Computed properties of Sc4FeZn (P4/mmm)

This crystal was derived from Ti4FeZn (P4/mmm) by replacing Ti by Sc.

The geometry is from PBEsol (our DFT code, 420 eV cutoff) under symmetry constraints. Single-point runs followed with r2SCAN (GPAW). Values from the hybrid HSE06 (our DFT code) and the machine-learned potential MACE-MPA-0 follow a separate relaxation.

Computing times, on virtual CPUs of a shared AMD EPYC server
Method | k-points | One run
PBEsol (our DFT code) | 12×12×4 | 31 s on 1 CPU
r2SCAN (GPAW) | 12×12×4 | not given
r2SCAN-L (VASP) | 12×12×4 | not given
HSE06 (our DFT code) | 10×10×3 | 68 s on 4 CPUs
MACE-MPA-0 | n/a | under 1 s on 1 CPU
PBEsol+DMFT (w2dynamics) | 14×14×4 | not given
One run is the wall time to compute the 6-atom cell from scratch, at fixed geometry with those k-points, plus any analysis of its bands, orbitals and charges, which differs between methods. DMFT's k-points and times are for primitive cells, which can have fewer atoms, and one run covers its bands and all the iterations of its loop.

The properties listed below are for a state with no moment on Fe. HSE06 tends to make a metal's bands too wide and its moments too large, so a GGA is often nearer to measurement. The density of states is a broadened average over interpolated bands, and can be 20% or more from the value at the Fermi level itself. A review of the runs doubts the density of states, as the average over energy may be far from the value at the Fermi level itself, and can even change the other way.

Formation energy (eV/atom): PBEsol gives −0.159, HSE06 gives −0.051, MACE-MPA-0 gives −0.145
Volume per atom (Å³): PBEsol gives 18.99, HSE06 gives 19.82, MACE-MPA-0 gives 19.92
Bulk modulus (GPa): MACE-MPA-0 gives 56
Density of states at E_F (states/eV per atom): PBEsol gives 1.02, HSE06 gives 0.25, r2SCAN gives 0.83
Highest phonon at Γ (cm⁻¹): PBEsol gives 286, MACE-MPA-0 gives 254

It has no band gap in PBEsol, and the states at the Fermi level are mainly Sc d. It has none in HSE06 either. Dynamical mean-field theory (PBEsol+DMFT in w2dynamics; U = 6.6 eV and J = 0.82 eV on Fe d) describes the paramagnet at 600 K. Such results depend on U and J. The paramagnet is a Fermi liquid. It has a mass enhancement of 1.1 and no large unscreened d moment.

At 0 K, PBEsol finds no imaginary vibration at the zone centre.

The crystal is tetragonal (P4/mmm). Its primitive cell in POSCAR format:
Sc4FeZn
1.0
3.163 0 0
0 3.163 0
0 0 11.3881
Sc Fe Zn
4 1 1
Direct
0 0 0.3506
0 0 0.6494
0.5 0.5 0.1276
0.5 0.5 0.8724
0 0 0
0.5 0.5 0.5